Relaxed structures: ScIn3AlN5

Films of ScIn3AlN5 with (100) faces were cut to different thicknesses. Each has the bulk's composition, and bare surfaces. Indices refer to the conventional cell of the ordered crystal (Imm2). On the tetragonal axes of the simpler crystal in which Al and Sc aren't told apart, (100) is of the type {100}. The in-plane lattice was held at the bulk's, and all atoms relaxed.

The (100) surface of ScIn3AlN5 (Imm2), 3.4 Å film, relaxed in r2SCAN (VASP):
20
Lattice="24.1116 0 0 0 3.4388 0 0 0 14.7158" pbc="T T F"
Sc 22.798 1.719 5.898
N 0.191 0 6.089
N 11.467 0 6.52
N 21.675 0 6.54
In 1.343 1.719 6.919
Al 11.074 1.719 6.852
In 19.649 0 6.957
N 18.542 1.719 7.09
N 3.346 1.719 7.324
In 16.503 1.719 7.306
In 4.447 0 7.409
N 15.401 0 7.392
N 6.486 0 7.626
In 13.399 0 7.797
In 7.594 1.719 7.758
Al 23.129 0 7.864
N 9.619 1.719 8.175
N 23.523 1.719 8.196
N 12.247 1.719 8.627
Sc 10.743 0 8.817

The (100) surface of ScIn3AlN5 (Imm2), 3.4 Å film, relaxed in PBEsol (Quantum ESPRESSO):
20
Lattice="23.9332 0 0 0 3.4292 0 0 0 14.7158" pbc="T T F"
Sc 22.645 1.715 5.909
N 0.186 0 6.092
N 11.4 0 6.508
N 21.515 0 6.536
Al 10.975 1.715 6.836
In 19.497 0 6.93
In 1.333 1.715 6.936
N 18.401 1.715 7.059
N 3.322 1.715 7.337
In 16.376 1.715 7.287
In 4.409 0 7.429
N 15.289 0 7.379
N 6.434 0 7.657
In 13.299 0 7.779
In 7.531 1.715 7.786
Al 22.942 0 7.88
N 9.548 1.715 8.18
N 23.366 1.715 8.208
N 12.153 1.715 8.624
Sc 10.679 0 8.807

The (100) surface of ScIn3AlN5 (Imm2), 5.1 Å film, relaxed in r2SCAN (VASP) (doubtful: the cell's symmetry or starting geometry may have kept it from a lower structure):
30
Lattice="24.1116 0 0 0 3.4388 0 0 0 16.4316" pbc="T T F"
N 5.868 0 6.424
N 15.781 0 6.431
Sc 22.123 1.719 6.353
N 0.624 0 6.499
N 21.117 0 6.502
N 11.207 0 6.641
In 1.767 1.719 6.627
In 6.998 1.719 6.655
In 16.913 1.719 6.664
Al 11.926 1.719 6.809
In 4.593 0 8.216
Sc 9.778 0 8.216
In 14.499 0 8.216
In 19.795 0 8.216
Al 23.813 0 8.216
N 3.273 1.719 8.216
N 8.552 1.719 8.216
N 13.187 1.719 8.216
N 18.452 1.719 8.216
N 23.111 1.719 8.216
Al 11.926 1.719 9.622
N 11.207 0 9.791
In 1.767 1.719 9.805
In 6.998 1.719 9.777
In 16.913 1.719 9.768
N 0.624 0 9.932
N 21.117 0 9.93
N 5.868 0 10.007
N 15.781 0 10.001
Sc 22.123 1.719 10.078

The (100) surface of ScIn3AlN5 (Imm2), 5.1 Å film, relaxed in PBEsol (Quantum ESPRESSO) (doubtful: the cell's symmetry or starting geometry may have kept it from a lower structure):
30
Lattice="23.9332 0 0 0 3.4292 0 0 0 16.4316" pbc="T T F"
Sc 22.007 1.715 6.33
N 5.798 0 6.431
N 15.71 0 6.441
N 0.549 0 6.486
N 21.005 0 6.481
In 1.714 1.715 6.633
N 11.11 0 6.65
In 6.922 1.715 6.673
In 16.831 1.715 6.685
Al 11.837 1.715 6.819
In 4.529 0 8.216
Sc 9.695 0 8.216
In 14.422 0 8.216
In 19.723 0 8.216
Al 23.578 0 8.216
N 3.206 1.715 8.216
N 8.488 1.715 8.216
N 13.127 1.715 8.216
N 18.384 1.715 8.216
N 22.866 1.715 8.216
Al 11.837 1.715 9.613
In 16.831 1.715 9.747
N 11.11 0 9.782
In 1.714 1.715 9.799
In 6.922 1.715 9.759
N 0.549 0 9.946
N 5.798 0 10.001
N 15.71 0 9.991
N 21.005 0 9.951
Sc 22.007 1.715 10.102

The (100) surface of ScIn3AlN5 (Imm2), 6.9 Å film, relaxed in r2SCAN (VASP):
40
Lattice="24.1116 0 0 0 3.4388 0 0 0 18.1474" pbc="T T F"
N 11.331 0 5.815
Al 11.988 1.719 6.061
N 5.561 0 6.185
N 16.102 0 6.285
In 6.71 1.719 6.306
In 17.131 1.719 6.799
Sc 9.723 0 7.221
N 0.358 0 7.326
N 21.264 0 7.278
In 1.587 1.719 7.302
Sc 22.334 1.719 7.257
N 8.546 1.719 7.382
N 13.152 1.719 7.55
In 14.431 0 7.606
In 4.622 0 8.11
N 3.339 1.719 8.458
In 19.691 0 8.642
N 18.34 1.719 8.557
N 11.005 0 8.894
Al 11.847 1.719 8.967
Al 23.903 0 9.181
N 23.061 1.719 9.254
In 7.635 1.719 9.505
N 6.284 0 9.591
N 15.394 0 9.689
In 16.677 1.719 10.037
In 2.376 1.719 10.542
N 1.096 0 10.598
In 13.643 0 10.846
N 20.602 0 10.766
N 12.413 1.719 10.822
Sc 10.278 0 10.89
N 9.208 1.719 10.869
Sc 21.779 1.719 10.927
In 5.075 0 11.349
In 18.766 0 11.842
N 4.046 1.719 11.862
N 17.617 1.719 11.963
Al 24.043 0 12.086
N 23.387 1.719 12.333

The (100) surface of ScIn3AlN5 (Imm2), 6.9 Å film, relaxed in PBEsol (Quantum ESPRESSO):
40
Lattice="23.9332 0 0 0 3.4292 0 0 0 18.1474" pbc="T T F"
N 11.228 0 5.802
Al 11.894 1.715 6.055
N 5.501 0 6.171
N 16.01 0 6.301
In 6.644 1.715 6.304
In 17.022 1.715 6.837
Sc 9.644 0 7.199
N 0.336 0 7.338
N 21.123 0 7.324
In 1.562 1.715 7.327
N 8.485 1.715 7.35
Sc 22.174 1.715 7.291
N 13.074 1.715 7.539
In 14.34 0 7.61
In 4.587 0 8.102
N 3.317 1.715 8.459
N 18.221 1.715 8.588
In 19.561 0 8.686
N 10.899 0 8.868
Al 11.744 1.715 8.944
Al 23.71 0 9.204
N 22.866 1.715 9.28
In 7.595 1.715 9.461
N 6.254 0 9.559
N 15.283 0 9.688
In 16.553 1.715 10.045
In 2.373 1.715 10.537
N 1.107 0 10.608
In 13.529 0 10.821
N 20.452 0 10.798
N 9.156 1.715 10.824
N 12.303 1.715 10.81
Sc 10.208 0 10.857
Sc 21.611 1.715 10.948
In 5.055 0 11.311
In 18.61 0 11.844
N 4.043 1.715 11.847
N 17.468 1.715 11.976
Al 23.861 0 12.093
N 23.195 1.715 12.345
